Relaxed structures: Nb3CrN4

Biaxial strain was applied to Nb3CrN4 in the (010) plane. Positive strain is tensile. Indices refer to the conventional cell of the ordered crystal (Imm2). On the hexagonal axes of the simpler crystal in which Cr and Nb aren't told apart, (010) is of the type {0001}. The atoms and the rest of the lattice relaxed, so that the only stress is the imposed one.

Nb3CrN4 (Imm2), -0.5% biaxial strain in the (010) plane, relaxed in PBEsol:
{"group": "Imm2", "cell": {"a": 2.875, "b": 11.175, "c": 4.95}, "sites": [["Cr", "2b", 0, 0.5, 0.6682], ["N", "4d", 0, 0.1193, 0.3288], ["N", "4d", 0, 0.3778, 0.3366], ["Nb", "2a", 0, 0, 0.666], ["Nb", "4d", 0, 0.2522, 0.6676]]}

Nb3CrN4 (Imm2), -1% biaxial strain in the (010) plane, relaxed in PBEsol:
{"group": "Imm2", "cell": {"a": 2.86, "b": 11.199, "c": 4.925}, "sites": [["Cr", "2b", 0, 0.5, 0.6681], ["N", "4d", 0, 0.1191, 0.3284], ["N", "4d", 0, 0.378, 0.3369], ["Nb", "2a", 0, 0, 0.666], ["Nb", "4d", 0, 0.2521, 0.6676]]}

Nb3CrN4 (Imm2), -1.5% biaxial strain in the (010) plane, relaxed in PBEsol:
{"group": "Imm2", "cell": {"a": 2.846, "b": 11.223, "c": 4.9}, "sites": [["Cr", "2b", 0, 0.5, 0.668], ["N", "4d", 0, 0.1189, 0.3281], ["N", "4d", 0, 0.3781, 0.3372], ["Nb", "2a", 0, 0, 0.666], ["Nb", "4d", 0, 0.252, 0.6677]]}

Nb3CrN4 (Imm2), -1.5% biaxial strain in the (010) plane, other dimensions held, relaxed in PBEsol:
{"group": "Imm2", "cell": {"a": 2.846, "b": 11.152, "c": 4.9}, "sites": [["Cr", "2b", 0, 0.5, 0.6679], ["N", "4d", 0, 0.119, 0.328], ["N", "4d", 0, 0.3781, 0.3373], ["Nb", "2a", 0, 0, 0.6661], ["Nb", "4d", 0, 0.252, 0.6677]]}
